Relaxed structures: LaRuPdSi2

In LaRuPdSi2, one La atom in 9 was replaced by Y, Zr or Ba. All runs used one cell of 45 atoms, in which the atoms and the lattice relaxed.

LaRuPdSi2 (I-4m2), relaxed in r2SCAN (our DFT code):
{"group": "I-4m2", "cell": {"a": 4.146, "c": 10.389}, "sites": [["La", "2a", 0, 0, 0], ["Pd", "2c", 0, 0.5, 0.25], ["Ru", "2d", 0, 0.5, 0.75], ["Si", "4e", 0, 0, 0.3724]]}

LaRuPdSi2 (I-4m2), relaxed in PBEsol (our DFT code):
{"group": "I-4m2", "cell": {"a": 4.109, "c": 10.296}, "sites": [["La", "2a", 0, 0, 0], ["Pd", "2c", 0, 0.5, 0.25], ["Ru", "2d", 0, 0.5, 0.75], ["Si", "4e", 0, 0, 0.3744]]}

LaRuPdSi2 (I-4m2), relaxed in vdW-DF3-opt1 (Quantum ESPRESSO):
{"group": "I-4m2", "cell": {"a": 4.135, "c": 10.334}, "sites": [["La", "2a", 0, 0, 0], ["Pd", "2c", 0, 0.5, 0.25], ["Ru", "2d", 0, 0.5, 0.75], ["Si", "4e", 0, 0, 0.3744]]}

LaRuPdSi2 (I-4m2), relaxed in HSE06 (our DFT code):
{"group": "I-4m2", "cell": {"a": 4.119, "c": 10.398}, "sites": [["La", "2a", 0, 0, 0], ["Pd", "2c", 0, 0.5, 0.25], ["Ru", "2d", 0, 0.5, 0.75], ["Si", "4e", 0, 0, 0.3719]]}

LaRuPdSi2 (I-4m2), relaxed in rev-vdW-DF2 (CP2K):
{"group": "I-4m2", "cell": {"a": 4.16, "c": 10.378}, "sites": [["La", "2a", 0, 0, 0], ["Pd", "2c", 0, 0.5, 0.25], ["Ru", "2d", 0, 0.5, 0.75], ["Si", "4e", 0, 0, 0.3745]]}

Y substituting for La in LaRuPdSi2 (I-4m2), 1 in 9, relaxed in r2SCAN (our DFT code):
{"group": "I-4m2", "cell": {"a": 12.41, "c": 10.339}, "sites": [["La", "8g", 0.1666, 0.1666, 0.5], ["La", "8i", 0, 0.3335, 0.9999], ["Pd", "2c", 0, 0.5, 0.25], ["Pd", "8h", 0.1671, 0.3329, 0.75], ["Pd", "8i", 0, 0.1657, 0.2472], ["Ru", "2d", 0, 0.5, 0.75], ["Ru", "8h", 0.1671, 0.3329, 0.25], ["Ru", "8i", 0, 0.1656, 0.7526], ["Si", "4e", 0, 0, 0.372], ["Si", "8i", 0, 0.3324, 0.6282], ["Si", "8i", 0, 0.3325, 0.3716], ["Si", "16j", 0.1659, 0.166, 0.1245], ["Y", "2a", 0, 0, 0]]}

Y substituting for La in LaRuPdSi2 (I-4m2), 1 in 9, relaxed in PBEsol (our DFT code):
{"group": "I-4m2", "cell": {"a": 12.302, "c": 10.256}, "sites": [["La", "8g", 0.1667, 0.1667, 0.5], ["La", "8i", 0, 0.3333, 0.9999], ["Pd", "2c", 0, 0.5, 0.25], ["Pd", "8h", 0.167, 0.333, 0.75], ["Pd", "8i", 0, 0.1657, 0.2476], ["Ru", "2d", 0, 0.5, 0.75], ["Ru", "8h", 0.167, 0.333, 0.25], ["Ru", "8i", 0, 0.1657, 0.7523], ["Si", "4e", 0, 0, 0.3743], ["Si", "8i", 0, 0.3325, 0.626], ["Si", "8i", 0, 0.3326, 0.3738], ["Si", "16j", 0.166, 0.1661, 0.1233], ["Y", "2a", 0, 0, 0]]}

Y substituting for La in LaRuPdSi2 (I-4m2), 1 in 9, relaxed in vdW-DF3-opt1 (Quantum ESPRESSO):
{"group": "I-4m2", "cell": {"a": 12.378, "c": 10.293}, "sites": [["La", "8g", 0.1667, 0.1667, 0.5], ["La", "8i", 0, 0.3334, 0.9999], ["Pd", "2c", 0, 0.5, 0.25], ["Pd", "8h", 0.167, 0.333, 0.75], ["Pd", "8i", 0, 0.1656, 0.2475], ["Ru", "2d", 0, 0.5, 0.75], ["Ru", "8h", 0.167, 0.333, 0.25], ["Ru", "8i", 0, 0.1657, 0.7524], ["Si", "4e", 0, 0, 0.3743], ["Si", "8i", 0, 0.3325, 0.6261], ["Si", "8i", 0, 0.3325, 0.3737], ["Si", "16j", 0.166, 0.1661, 0.1232], ["Y", "2a", 0, 0, 0]]}

Y substituting for La in LaRuPdSi2 (I-4m2), 1 in 9, relaxed in HSE06 (our DFT code):
{"group": "I-4m2", "cell": {"a": 12.334, "c": 10.345}, "sites": [["La", "8g", 0.1666, 0.1666, 0.5], ["La", "8i", 0, 0.3335, 0.9999], ["Pd", "2c", 0, 0.5, 0.25], ["Pd", "8h", 0.167, 0.333, 0.75], ["Pd", "8i", 0, 0.1658, 0.2472], ["Ru", "2d", 0, 0.5, 0.75], ["Ru", "8h", 0.167, 0.333, 0.25], ["Ru", "8i", 0, 0.1656, 0.7528], ["Si", "4e", 0, 0, 0.3714], ["Si", "8i", 0, 0.3324, 0.6287], ["Si", "8i", 0, 0.3325, 0.3713], ["Si", "16j", 0.1661, 0.1663, 0.1252], ["Y", "2a", 0, 0, 0]]}

Zr substituting for La in LaRuPdSi2 (I-4m2), 1 in 9, relaxed in r2SCAN (our DFT code):
{"group": "I-4m2", "cell": {"a": 12.378, "c": 10.298}, "sites": [["La", "8g", 0.1673, 0.1673, 0.5], ["La", "8i", 0, 0.3335, 0.0001], ["Pd", "2c", 0, 0.5, 0.25], ["Pd", "8h", 0.1678, 0.3322, 0.75], ["Pd", "8i", 0, 0.1646, 0.2469], ["Ru", "2d", 0, 0.5, 0.75], ["Ru", "8h", 0.1676, 0.3324, 0.25], ["Ru", "8i", 0, 0.1644, 0.7528], ["Si", "4e", 0, 0, 0.3735], ["Si", "8i", 0, 0.3322, 0.6286], ["Si", "8i", 0, 0.3322, 0.3708], ["Si", "16j", 0.164, 0.1643, 0.1212], ["Zr", "2a", 0, 0, 0]]}

Zr substituting for La in LaRuPdSi2 (I-4m2), 1 in 9, relaxed in PBEsol (our DFT code):
{"group": "I-4m2", "cell": {"a": 12.271, "c": 10.223}, "sites": [["La", "8g", 0.1673, 0.1673, 0.5], ["La", "8i", 0, 0.3331, 0], ["Pd", "2c", 0, 0.5, 0.25], ["Pd", "8h", 0.1676, 0.3324, 0.75], ["Pd", "8i", 0, 0.1647, 0.2473], ["Ru", "2d", 0, 0.5, 0.75], ["Ru", "8h", 0.1675, 0.3325, 0.25], ["Ru", "8i", 0, 0.1646, 0.7525], ["Si", "4e", 0, 0, 0.3756], ["Si", "8i", 0, 0.3323, 0.6263], ["Si", "8i", 0, 0.3324, 0.3731], ["Si", "16j", 0.1642, 0.1645, 0.1207], ["Zr", "2a", 0, 0, 0]]}

Zr substituting for La in LaRuPdSi2 (I-4m2), 1 in 9, relaxed in vdW-DF3-opt1 (Quantum ESPRESSO):
{"group": "I-4m2", "cell": {"a": 12.347, "c": 10.262}, "sites": [["La", "8g", 0.1674, 0.1674, 0.5], ["La", "8i", 0, 0.3332, 0], ["Pd", "2c", 0, 0.5, 0.25], ["Pd", "8h", 0.1677, 0.3323, 0.75], ["Pd", "8i", 0, 0.1646, 0.2474], ["Ru", "2d", 0, 0.5, 0.75], ["Ru", "8h", 0.1676, 0.3324, 0.25], ["Ru", "8i", 0, 0.1645, 0.7526], ["Si", "4e", 0, 0, 0.3758], ["Si", "8i", 0, 0.3323, 0.6264], ["Si", "8i", 0, 0.3323, 0.373], ["Si", "16j", 0.1641, 0.1644, 0.1207], ["Zr", "2a", 0, 0, 0]]}

Zr substituting for La in LaRuPdSi2 (I-4m2), 1 in 9, relaxed in HSE06 (our DFT code):
{"group": "I-4m2", "cell": {"a": 12.307, "c": 10.291}, "sites": [["La", "8g", 0.1671, 0.1671, 0.5], ["La", "8i", 0, 0.3335, 0.0001], ["Pd", "2c", 0, 0.5, 0.25], ["Pd", "8h", 0.1677, 0.3323, 0.75], ["Pd", "8i", 0, 0.1647, 0.2468], ["Ru", "2d", 0, 0.5, 0.75], ["Ru", "8h", 0.1674, 0.3326, 0.25], ["Ru", "8i", 0, 0.1644, 0.753], ["Si", "4e", 0, 0, 0.3728], ["Si", "8i", 0, 0.3321, 0.6289], ["Si", "8i", 0, 0.3322, 0.3707], ["Si", "16j", 0.1641, 0.1646, 0.1219], ["Zr", "2a", 0, 0, 0]]}

Zr substituting for La in LaRuPdSi2 (I-4m2), 1 in 9, relaxed in rev-vdW-DF2 (CP2K):
{"group": "I-4m2", "cell": {"a": 12.423, "c": 10.299}, "sites": [["La", "8g", 0.1673, 0.1673, 0.5], ["La", "8i", 0, 0.3333, 0], ["Pd", "2c", 0, 0.5, 0.25], ["Pd", "8h", 0.1676, 0.3324, 0.75], ["Pd", "8i", 0, 0.1646, 0.2471], ["Ru", "2d", 0, 0.5, 0.75], ["Ru", "8h", 0.1676, 0.3324, 0.25], ["Ru", "8i", 0, 0.1644, 0.753], ["Si", "4e", 0, 0, 0.3759], ["Si", "8i", 0, 0.3322, 0.6264], ["Si", "8i", 0, 0.3323, 0.3731], ["Si", "16j", 0.164, 0.1643, 0.1204], ["Zr", "2a", 0, 0, 0]]}

Ba substituting for La in LaRuPdSi2 (I-4m2), 1 in 9, relaxed in r2SCAN (our DFT code):
{"group": "I-4m2", "cell": {"a": 12.445, "c": 10.511}, "sites": [["Ba", "2a", 0, 0, 0], ["La", "8g", 0.1693, 0.1693, 0.5], ["La", "8i", 0, 0.3311, 0.0001], ["Pd", "2c", 0, 0.5, 0.25], ["Pd", "8h", 0.1653, 0.3347, 0.75], ["Pd", "8i", 0, 0.1673, 0.2552], ["Ru", "2d", 0, 0.5, 0.75], ["Ru", "8h", 0.1659, 0.3341, 0.25], ["Ru", "8i", 0, 0.168, 0.7446], ["Si", "4e", 0, 0, 0.3774], ["Si", "8i", 0, 0.3347, 0.3741], ["Si", "8i", 0, 0.335, 0.6256], ["Si", "16j", 0.1666, 0.1672, 0.8636]]}

Ba substituting for La in LaRuPdSi2 (I-4m2), 1 in 9, relaxed in PBEsol (our DFT code):
{"group": "I-4m2", "cell": {"a": 12.344, "c": 10.372}, "sites": [["Ba", "2a", 0, 0, 0], ["La", "8g", 0.1683, 0.1683, 0.5], ["La", "8i", 0, 0.3325, 0], ["Pd", "2c", 0, 0.5, 0.25], ["Pd", "8h", 0.1657, 0.3343, 0.75], ["Pd", "8i", 0, 0.1674, 0.2533], ["Ru", "2d", 0, 0.5, 0.75], ["Ru", "8h", 0.1661, 0.3339, 0.25], ["Ru", "8i", 0, 0.1679, 0.7464], ["Si", "4e", 0, 0, 0.3766], ["Si", "8i", 0, 0.3342, 0.3752], ["Si", "8i", 0, 0.3344, 0.6247], ["Si", "16j", 0.167, 0.1674, 0.8689]]}

Ba substituting for La in LaRuPdSi2 (I-4m2), 1 in 9, relaxed in vdW-DF3-opt1 (Quantum ESPRESSO):
{"group": "I-4m2", "cell": {"a": 12.42, "c": 10.411}, "sites": [["Ba", "2a", 0, 0, 0], ["La", "8g", 0.1682, 0.1682, 0.5], ["La", "8i", 0, 0.3324, 0], ["Pd", "2c", 0, 0.5, 0.25], ["Pd", "8h", 0.1657, 0.3343, 0.75], ["Pd", "8i", 0, 0.1675, 0.2533], ["Ru", "2d", 0, 0.5, 0.75], ["Ru", "8h", 0.1661, 0.3339, 0.25], ["Ru", "8i", 0, 0.168, 0.7463], ["Si", "4e", 0, 0, 0.3765], ["Si", "8i", 0, 0.3342, 0.3753], ["Si", "8i", 0, 0.3344, 0.6246], ["Si", "16j", 0.167, 0.1675, 0.8689]]}

Ba substituting for La in LaRuPdSi2 (I-4m2), 1 in 9, relaxed in HSE06 (our DFT code):
{"group": "I-4m2", "cell": {"a": 12.373, "c": 10.475}, "sites": [["Ba", "2a", 0, 0, 0], ["La", "8g", 0.1688, 0.1688, 0.5], ["La", "8i", 0, 0.3319, 0.0001], ["Pd", "2c", 0, 0.5, 0.25], ["Pd", "8h", 0.1656, 0.3344, 0.75], ["Pd", "8i", 0, 0.1674, 0.2542], ["Ru", "2d", 0, 0.5, 0.75], ["Ru", "8h", 0.1661, 0.3339, 0.25], ["Ru", "8i", 0, 0.168, 0.7456], ["Si", "4e", 0, 0, 0.3757], ["Si", "8i", 0, 0.3343, 0.3735], ["Si", "8i", 0, 0.3346, 0.6264], ["Si", "16j", 0.1667, 0.1673, 0.8654]]}
